Relaxed structures: Mg6ZnO7

The amount of Cl in Mg6ZnO7 was varied, by putting it in place of one O atom (site 2 of 4) in cells of 42 and 14 atoms. In each cell the atoms and the lattice relaxed.

Mg6ZnO7 (R-3m), relaxed in PBE (VASP):
{"group": "R-3m", "cell": {"a": 3.014, "c": 51.628}, "sites": [["Mg", "6c", 0, 0, 0.0712], ["Mg", "6c", 0, 0, 0.2147], ["Mg", "6c", 0, 0, 0.3571], ["O", "3a", 0, 0, 0], ["O", "6c", 0, 0, 0.1418], ["O", "6c", 0, 0, 0.2859], ["O", "6c", 0, 0, 0.4282], ["Zn", "3b", 0, 0, 0.5]]}

Cl substituting for O (site 2 of 4) in Mg6ZnO7 (R-3m), 4.76% Cl, relaxed in PBE (VASP):
42
Lattice="4.5777 -2.643 -0.2625 4.5807 2.6481 -0.1312 -2.2853 1.3194 18.0806" pbc="T T T"
O 4.53 -2.614 -0.225
O 6.058 0.033 -0.226
O 3.005 0.031 -0.094
Mg 4.581 -0.88 1.009
Mg 1.529 -0.881 1.14
Mg 3.058 1.765 1.138
O 3.109 -1.794 2.298
O 4.636 0.853 2.298
O 1.585 0.852 2.429
Mg 6.217 -0.06 3.399
Mg 3.161 -0.055 3.531
Mg 4.685 2.585 3.531
O 4.74 -0.971 4.686
O 1.687 -0.973 4.817
O 3.216 1.673 4.838
Mg 3.265 -1.845 5.929
Mg 4.826 0.744 5.925
Mg 1.707 0.742 6.06
O 6.342 -0.132 7.089
O 3.316 -0.184 7.213
O 0.294 -0.133 7.344
Zn 3.36 1.59 8.131
Zn 4.909 -1.067 8.552
Zn 1.856 -1.071 8.683
Cl 3.449 1.539 10.327
O 1.934 -1.114 10.607
O 0.408 1.53 10.738
Mg 5.201 0.527 11.62
Mg 1.816 0.525 11.766
Mg -1.07 0.812 11.898
O 3.563 -0.27 12.941
O 5.072 2.345 12.941
O 2.056 2.343 13.07
Mg 3.613 1.444 14.132
Mg 2.088 -1.204 14.195
Mg 0.563 1.441 14.326
O 5.197 0.53 15.332
O 2.139 0.528 15.463
O -0.912 0.531 15.594
Mg 3.718 -0.377 16.566
Mg 5.242 2.263 16.566
Mg 2.197 2.261 16.697

Cl substituting for O (site 2 of 4) in Mg6ZnO7 (R-3m), 14.3% Cl, relaxed in PBE (VASP):
14
Lattice="-3.0544 0 0 1.5272 -2.6452 0 1.5272 0.8817 20.4342" pbc="T T T"
O 0 0 0.132
Mg -1.527 -0.882 1.375
O 0 -1.763 2.571
Mg 0 0 3.814
O -1.527 -0.882 5.009
Mg 0 -1.763 6.254
O 0 0 7.414
Zn -1.527 -0.882 8.761
Cl 0 -1.763 12.887
Mg 0 0 14.487
O 1.527 -0.882 15.689
Mg 0 -1.763 16.932
O 0 0 18.127
Mg 1.527 -0.882 19.371
